Relaxed structures: SrLaCuO4

Biaxial strain was applied to SrLaCuO4 in the (001) plane. Positive strain is tensile. The atoms and the rest of the lattice relaxed, so that the only stress is the imposed one.

SrLaCuO4 (I4mm), relaxed in r2SCAN (VASP):
{"group": "I4mm", "cell": {"a": 3.843, "c": 12.451}, "sites": [["Cu", "2a", 0, 0, 0.9977], ["La", "2a", 0, 0, 0.6396], ["O", "2a", 0, 0, 0.1633], ["O", "2a", 0, 0, 0.8287], ["O", "4b", 0, 0.5, 0.0049], ["Sr", "2a", 0, 0, 0.3608]]}

SrLaCuO4 (I4mm), -3% biaxial strain in the (001) plane, relaxed in r2SCAN (VASP):
{"group": "I4mm", "cell": {"a": 3.729, "c": 12.911}, "sites": [["Cu", "2a", 0, 0, 0.9963], ["La", "2a", 0, 0, 0.6416], ["O", "2a", 0, 0, 0.1663], ["O", "2a", 0, 0, 0.8257], ["O", "4b", 0, 0.5, 0.0052], ["Sr", "2a", 0, 0, 0.3597]]}

SrLaCuO4 (I4mm), -3% biaxial strain in the (001) plane, relaxed in PBEsol (VASP):
{"group": "I4mm", "cell": {"a": 3.713, "c": 12.755}, "sites": [["Cu", "2a", 0, 0, 0.9961], ["La", "2a", 0, 0, 0.6412], ["O", "2a", 0, 0, 0.1661], ["O", "2a", 0, 0, 0.8259], ["O", "4b", 0, 0.5, 0.0055], ["Sr", "2a", 0, 0, 0.3598]]}

SrLaCuO4 (I4mm), -1.5% biaxial strain in the (001) plane, relaxed in r2SCAN (VASP):
{"group": "I4mm", "cell": {"a": 3.786, "c": 12.656}, "sites": [["Cu", "2a", 0, 0, 0.9972], ["La", "2a", 0, 0, 0.6405], ["O", "2a", 0, 0, 0.1645], ["O", "2a", 0, 0, 0.8275], ["O", "4b", 0, 0.5, 0.005], ["Sr", "2a", 0, 0, 0.3604]]}

SrLaCuO4 (I4mm), -1.5% biaxial strain in the (001) plane, relaxed in PBEsol (VASP):
{"group": "I4mm", "cell": {"a": 3.771, "c": 12.516}, "sites": [["Cu", "2a", 0, 0, 0.9972], ["La", "2a", 0, 0, 0.6401], ["O", "2a", 0, 0, 0.1644], ["O", "2a", 0, 0, 0.8275], ["O", "4b", 0, 0.5, 0.0052], ["Sr", "2a", 0, 0, 0.3603]]}

SrLaCuO4 (I4mm), +1.5% biaxial strain in the (001) plane, relaxed in r2SCAN (VASP):
{"group": "I4mm", "cell": {"a": 3.902, "c": 12.277}, "sites": [["Cu", "2a", 0, 0, 0.998], ["La", "2a", 0, 0, 0.639], ["O", "2a", 0, 0, 0.1625], ["O", "2a", 0, 0, 0.8295], ["O", "4b", 0, 0.5, 0.005], ["Sr", "2a", 0, 0, 0.3611]]}

SrLaCuO4 (I4mm), +1.5% biaxial strain in the (001) plane, relaxed in PBEsol (VASP):
{"group": "I4mm", "cell": {"a": 3.886, "c": 12.159}, "sites": [["Cu", "2a", 0, 0, 0.9979], ["La", "2a", 0, 0, 0.6388], ["O", "2a", 0, 0, 0.1628], ["O", "2a", 0, 0, 0.8293], ["O", "4b", 0, 0.5, 0.0052], ["Sr", "2a", 0, 0, 0.3609]]}

SrLaCuO4 (I4mm), +3% biaxial strain in the (001) plane, relaxed in r2SCAN (VASP):
{"group": "I4mm", "cell": {"a": 3.959, "c": 12.127}, "sites": [["Cu", "2a", 0, 0, 0.9982], ["La", "2a", 0, 0, 0.6384], ["O", "2a", 0, 0, 0.162], ["O", "2a", 0, 0, 0.83], ["O", "4b", 0, 0.5, 0.0051], ["Sr", "2a", 0, 0, 0.3613]]}

SrLaCuO4 (I4mm), +3% biaxial strain in the (001) plane, relaxed in PBEsol (VASP):
{"group": "I4mm", "cell": {"a": 3.943, "c": 12.015}, "sites": [["Cu", "2a", 0, 0, 0.9981], ["La", "2a", 0, 0, 0.6382], ["O", "2a", 0, 0, 0.1624], ["O", "2a", 0, 0, 0.8297], ["O", "4b", 0, 0.5, 0.0053], ["Sr", "2a", 0, 0, 0.3611]]}

SrLaCuO4 (I4mm), +3% biaxial strain in the (001) plane, other dimensions held, relaxed in r2SCAN (VASP):
{"group": "I4mm", "cell": {"a": 3.959, "c": 12.447}, "sites": [["Cu", "2a", 0, 0, 0.9985], ["La", "2a", 0, 0, 0.6382], ["O", "2a", 0, 0, 0.1617], ["O", "2a", 0, 0, 0.8289], ["O", "4b", 0, 0.5, 0.0058], ["Sr", "2a", 0, 0, 0.3611]]}

SrLaCuO4 (I4mm), +3% biaxial strain in the (001) plane, other dimensions held, relaxed in PBEsol (VASP):
{"group": "I4mm", "cell": {"a": 3.943, "c": 12.322}, "sites": [["Cu", "2a", 0, 0, 0.9984], ["La", "2a", 0, 0, 0.638], ["O", "2a", 0, 0, 0.162], ["O", "2a", 0, 0, 0.8287], ["O", "4b", 0, 0.5, 0.006], ["Sr", "2a", 0, 0, 0.3609]]}
